Hf2Ta2SSe7 (P3m1)

The starting structure is that of HfSe2 (P-3m1), with 1/2 of the Hf replaced by Ta and 1/8 of the Se replaced by S in one ordered arrangement.

How was it computed?
VASP relaxed the cell in r2SCAN+D3(BJ), with PBE PAW potentials (S, Se, Hf_pv, Ta_pv), a 450 eV cutoff, Gaussian smearing of 0.1 eV. That geometry also served for the hybrid HSE06+D3(BJ) (VASP). A copy was also relaxed with rev-vdW-DF2 (VASP).

Computing times, on virtual CPUs of a shared Intel Xeon server
Method | k-points | One run
r2SCAN+D3(BJ) (VASP) | 11×11×2 | not given
r2SCAN+D3(BJ) (GPAW) | 11×11×2 | 4.1 min on 8 CPUs
rev-vdW-DF2 (VASP) | 11×11×2 | not given
OFR2 (VASP) | 11×11×2 | not given
HSE06+D3(BJ) (VASP) | 10×10×2 | not given
One run is the wall time to compute the 12-atom cell from scratch, at fixed geometry with those k-points, plus any analysis of its bands, orbitals and charges, which differs between methods. HSE06+D3(BJ) (VASP) takes its exact exchange from every second k-point along each axis.

The formation energy's elemental references include the S8 molecule. HSE06+D3(BJ) tends to make a metal's bands too wide and its moments too large, so a GGA is often nearer to measurement. The density of states is a broadened average over interpolated bands, and can be 20% or more from the value at the Fermi level itself.

Where are the atoms?
The crystal is trigonal (P3m1). Its primitive cell in fractional coordinates:
a, b, c = 3.604, 3.604, 24.697 Å; α, β, γ = 90°, 90°, 120°
S 0 0 0.9374
Se 0 0 0.182
Se 0.6667 0.3333 0.0586
Se 0 0 0.4367
Se 0.6667 0.3333 0.3126
Se 0 0 0.6901
Se 0.6667 0.3333 0.5673
Se 0.6667 0.3333 0.8181
Hf 0.3333 0.6667 0.2474
Hf 0.3333 0.6667 0.5019
Ta 0.3333 0.6667 0.9939
Ta 0.3333 0.6667 0.7541

What does the calculation predict?
Property | r2SCAN+D3(BJ) | HSE06+D3(BJ) | rev-vdW-DF2
Formation energy (eV/atom) | −1.239 | n/a | −1.082
Volume per atom (Å³) | 23.15 | n/a | 22.85
Density of states within 0.4 eV of E_F (states/eV per atom) | 0.34 | 0.29 | 0.37

It has no band gap in r2SCAN+D3(BJ), and the states at the Fermi level are mainly Ta d. It has none in HSE06+D3(BJ) either.